Crystal record: TiTa2GeC4 (R3m)

This crystal was derived from ZrNb2SiC4 (R3m; itself made from HfNb2VC4 by substitution) by replacing Nb by Ta, then replacing Zr by Ti, then replacing Si by Ge.

The geometry is from r2SCAN (VASP, 520 eV cutoff) under symmetry constraints. Single-point runs followed with RPA@r2SCAN (VASP). Values from PBEsol (VASP) and the machine-learned potential PET-OMAD-S follow a separate relaxation.

Computing times, on virtual CPUs of a shared Intel Xeon server
Method | k-points | One run
r2SCAN (VASP) | 14×14×14 | not given
PBEsol (VASP) | 14×14×14 | not given
RPA@r2SCAN (VASP) | n/a | not given
PET-OMAD-S | n/a | under 1 s on 1 CPU
PBEsol+DMFT (w2dynamics) | 12×12×12 | 16 min on 8 CPUs
One run is the wall time to compute the 8-atom cell from scratch, at fixed geometry with those k-points, plus any analysis of its bands, orbitals and charges, which differs between methods. The RPA's time for a cell covers about twenty starts of its program, on the primitive cell and several k-meshes, which count as one run. DMFT's k-points and times are for primitive cells, which can have fewer atoms, and one run covers its bands and all the iterations of its loop.

A machine-learned potential finds that this structure, once disturbed, distorts and gains at least 128 meV per atom. The formation energy's elemental references include diamond-cubic C. The RPA's numerical error is about 5 meV per atom in a crystal with a clear gap and 15 in one without, or at times three times that, so it doesn't resolve smaller differences. The density of states is a broadened average over interpolated bands, and can be 20% or more from the value at the Fermi level itself.

Trigonal, R3m (No. 160, hexagonal axes), with a = 3.120 Å, c = 30.823 Å
C 3a (0, 0, 0.8754), 3a (0, 0, 0.6269), 3a (0, 0, 0.3757), 3a (0, 0, 0.1255)
Ge 3a (0, 0, 0.7457)
Ti 3a (0, 0, 0.9986)
Ta 3a (0, 0, 0.5014), 3a (0, 0, 0.2508)

Formation energy (eV/atom): r2SCAN gives −0.264, PBEsol gives −0.222, RPA@r2SCAN gives −0.236, PET-OMAD-S gives −0.221
Volume per atom (Å³): r2SCAN gives 10.83, PBEsol gives 10.65, PET-OMAD-S gives 10.57
Density of states at E_F (states/eV per atom): r2SCAN gives 0.16, PBEsol gives 0.17

It has no band gap in r2SCAN, and the states at the Fermi level are mainly Ta d and Ti d. Dynamical mean-field theory (PBEsol+DMFT in w2dynamics; U = 3.7 eV and J = 0.57 eV on Ti d) describes the paramagnet at 600 K. Such results depend on U and J. The paramagnet is a Fermi liquid. It has a mass enhancement of 1.0 and no large unscreened d moment.

At 0 K, PET-OMAD-S finds it unstable against strain.